Crystal record: CoV2O6 (P-1)

The starting structure is Materials Project mp-572871.

Method
VASP relaxed the atoms and the lattice in PBE+U, with PBE PAW potentials (O, V_pv, Co), a 520 eV cutoff, Gaussian smearing of 0.05 eV, U = 3.25 eV on V d, U = 3.32 eV on Co d and 5×3×3 k-points along the computed cell's own vectors. r2SCAN was run once at that geometry, with no U, from the same starting spins. The spins are collinear and spin–orbit coupling is left out, so no moment has an orbital part. An atom's moment is the part within a sphere round it, so the atoms' moments needn't add up to the cell's. In a test, such moments on V to Ni lay typically 0.2 to 0.4 μB from measured ordered moments. In a test, a search of spin orders like the one below ended with antiparallel spins for three in four known antiferromagnets, and with parallel ones for seven in eight ferromagnets.

Computing times, on virtual CPUs of a shared server
Method | k-points | Work | Runs | Total CPU time
PBE+U (VASP) | 5×3×3 | 1 cell of 27 atoms, relaxed | 10 | 48 h
r2SCAN (VASP) | 5×3×3 | 1 cell of 27 atoms, fixed geometry | 1 | 11 h
A total includes any relaxation, mostly from another method's geometry, and further runs for band edges, spin states, other properties or references, whose cells and meshes can differ.

The PBE+U formation energy is against the pure elements, each relaxed by the same method but with no U on V or Co. It includes the fitted corrections of Wang et al. (2021) that the Materials Project uses: −0.687 eV for each O, −1.700 eV for each V and −1.638 eV for each Co. In a test on known compounds, such values lay typically 0.05 eV per atom from measured enthalpies, and over 0.18 in one case of ten. It doesn't show whether the crystal is stable against other compounds.

Results
Net spin moment of the 27-atom cell: PBE+U gives 3.00 μB, r2SCAN gives 3.00 μB
Formation energy: PBE+U gives −2.110 eV/atom
Volume: PBE+U gives 11.55 Å³ per atom

In PBE+U the state given has antiparallel spins that don't cancel, and a gap at the computed k-points. Its spins started with sizes of 4 μB on Co. The crystal was first relaxed from a start with parallel spins, and two other patterns of signs were then tried at that geometry. The lower lay 14 meV per atom of Co below the first state, so it was relaxed in its turn and is the one given. The first had parallel spins, with a net moment of 9.00 μB for this cell. An order that wasn't tried may lie lower. The relaxation kept the symmetry of the atoms and their starting spins. Any distortions of under 0.02 Å were then averaged out.

Structure
The crystal is triclinic (P-1). Its 27-atom cell in fractional coordinates:
a, b, c = 4.869, 7.297, 9.004 Å; α, β, γ = 102.17°, 90.04°, 93.9°
O 0.8265 0.1529 0.019
O 0.8259 0.1505 0.3586
O 0.3376 0.1669 0.488
O 0.1031 0.8218 0.3011
O 0.3621 0.2154 0.2008
O 0.2994 0.5289 0.4225
O 0.6379 0.7846 0.7992
O 0.1735 0.8471 0.981
O 0.7006 0.4711 0.5775
O 0.7009 0.474 0.9136
O 0.1741 0.8495 0.6414
O 0.2991 0.526 0.0864
O 0.7943 0.4712 0.2461
O 0.6623 0.8305 0.1056
O 0.6624 0.8331 0.512
O 0.2057 0.5288 0.7539
O 0.8969 0.1782 0.6989
O 0.3377 0.1695 0.8944
V 0.4548 0.7122 0.608
V 0.8821 0.418 0.7365
V 0.4577 0.7115 0.9672
V 0.5423 0.2885 0.0328
V 0.1179 0.582 0.2635
V 0.5452 0.2878 0.392
Co 0.0087 0.0129 0.1663
Co 0 0 0.5
Co 0.9913 0.9871 0.8337

Spin moments in μB, in the same order of atoms:
PBE+U: −0.01 0.02 0.00 0.02 0.01 0.00 −0.02 0.01 0.00 0.00 0.01 0.00 0.00 0.01 0.01 0.00 0.00 −0.01 0.03 0.01 0.02 −0.01 0.08 0.13 2.70 2.67 −2.70
r2SCAN: −0.01 0.06 0.04 0.04 0.03 0.00 −0.03 0.01 0.00 0.00 0.01 0.00 0.00 0.03 0.04 0.00 0.00 −0.03 0.00 0.01 0.00 0.00 0.06 0.07 2.66 2.64 −2.66

Experiment
The measured saturation moment per atom is 0.3222 μB at 2 K (Kimber et al., 2010; one of 2 reports; it includes the orbital moment), while PBE+U gives 0.11 μB.